CuSn2Sb (R-3m)

CuSn2Sb was derived from AuSn2Sb (R-3m) by replacing Au by Cu.

How was it computed?
The geometry is from PBEsol (our DFT code, 420 eV cutoff) under symmetry constraints. Values from the machine-learned potential PET-OMat-S follow a separate relaxation.

Computing times, on virtual CPUs of a shared AMD EPYC server
Method | k-points | One run
PBEsol (our DFT code) | 10×10×10 | 48 s on 1 CPU
r2SCAN (our DFT code) | 10×10×10 | 60 s on 1 CPU
v2-sregTM (VASP) | 10×10×10 | not given
HSE06 (our DFT code) | 8×8×8 | 42 s on 6 CPUs
PET-OMat-S | n/a | under 1 s on 1 CPU
One run is the wall time to compute the 4-atom cell from scratch, at fixed geometry with those k-points, plus any analysis of its bands, orbitals and charges, which differs between methods.

PBEsol: This metal's shear constants change too much with the k-mesh or smearing to give. The plasma energy is the unscreened one, from the bands' slopes on the Fermi surface, which was sampled on a fine grid of its own, and not on the k-mesh. It is not the plasmon's energy, which is shifted by transitions between bands. Among metals that have been measured, Drude fits to optical data mostly come within 10% of such values for simple and noble metals. They are up to about 40% lower for transition metals and their compounds, and lower still for strongly correlated ones. The mean over directions is a root mean square. The product ρλ of resistivity and mean free path follows from the Fermi surface alone, which was sampled on a fine grid of its own, and not on the k-mesh. It assumes one mean free path λ for all electrons, and gives neither ρ nor λ by itself. The smaller it is, the less resistivity a thin film's or wire's surfaces add. As a guide to real films it is rough: among metals that have been measured, fits to resistivity against thickness match it for some, and are larger for most, at times tenfold. The mean over directions is a harmonic one.

Where are the atoms?
The crystal is trigonal (R-3m). Its primitive cell in extended XYZ format, in Å:
4
Lattice="2.044 3.5403 0 -2.044 3.5403 0 0 -2.3602 6.4158" pbc="T T T"
Sn 0 0 5.135
Sn 0 4.72 1.281
Sb 0 2.36 3.208
Cu 0 0 0

What is known of its stability?
At 0 K, PBEsol finds an imaginary vibration in a supercell of 256 atoms, which may only come from too few k-points. In PBEsol it is unstable against its elements.

What does the calculation predict?
Property | PBEsol | PET-OMat-S
Formation energy (eV/atom) | 0.079 | 0.100
Volume per atom (Å³) | 23.21 | 24.44
Drude plasma energy (mean over directions), in eV | 8.38 | n/a
Resistivity times mean free path, ρλ (mean over directions), in 10⁻¹⁶ Ω m² | 8.16 | n/a

It has no band gap in PBEsol, and the states at the Fermi level are mainly Sn p and Sb p. It has none in HSE06 either.